Relaxed structures: RuNiSi4

Hydrostatic pressure was applied to RuNiSi4. The atoms and the lattice relaxed at each pressure.

RuNiSi4 (R-3m), unstable to distortion according to a learned potential, relaxed in PBEsol (VASP):
{"group": "R-3m", "cell": {"a": 3.862, "c": 19.376}, "sites": [["Ni", "3a", 0, 0, 0], ["Ru", "3b", 0, 0, 0.5], ["Si", "6c", 0, 0, 0.12], ["Si", "6c", 0, 0, 0.3739]]}

RuNiSi4 (R-3m), at 3 GPa, relaxed in PBEsol (VASP):
{"group": "R-3m", "cell": {"a": 3.836, "c": 19.296}, "sites": [["Ni", "3a", 0, 0, 0], ["Ru", "3b", 0, 0, 0.5], ["Si", "6c", 0, 0, 0.1197], ["Si", "6c", 0, 0, 0.3739]]}

RuNiSi4 (R-3m), at 3 GPa, relaxed in r2SCAN (VASP):
{"group": "R-3m", "cell": {"a": 3.836, "c": 19.298}, "sites": [["Ni", "3a", 0, 0, 0], ["Ru", "3b", 0, 0, 0.5], ["Si", "6c", 0, 0, 0.1195], ["Si", "6c", 0, 0, 0.3739]]}

RuNiSi4 (R-3m), at 6 GPa, relaxed in PBEsol (VASP):
{"group": "R-3m", "cell": {"a": 3.813, "c": 19.218}, "sites": [["Ni", "3a", 0, 0, 0], ["Ru", "3b", 0, 0, 0.5], ["Si", "6c", 0, 0, 0.1195], ["Si", "6c", 0, 0, 0.3739]]}

RuNiSi4 (R-3m), at 6 GPa, relaxed in r2SCAN (VASP):
{"group": "R-3m", "cell": {"a": 3.814, "c": 19.21}, "sites": [["Ni", "3a", 0, 0, 0], ["Ru", "3b", 0, 0, 0.5], ["Si", "6c", 0, 0, 0.1194], ["Si", "6c", 0, 0, 0.3738]]}

RuNiSi4 (R-3m), at 9 GPa, relaxed in PBEsol (VASP):
{"group": "R-3m", "cell": {"a": 3.792, "c": 19.144}, "sites": [["Ni", "3a", 0, 0, 0], ["Ru", "3b", 0, 0, 0.5], ["Si", "6c", 0, 0, 0.1193], ["Si", "6c", 0, 0, 0.3739]]}

RuNiSi4 (R-3m), at 9 GPa, relaxed in r2SCAN (VASP):
{"group": "R-3m", "cell": {"a": 3.795, "c": 19.134}, "sites": [["Ni", "3a", 0, 0, 0], ["Ru", "3b", 0, 0, 0.5], ["Si", "6c", 0, 0, 0.1192], ["Si", "6c", 0, 0, 0.3738]]}
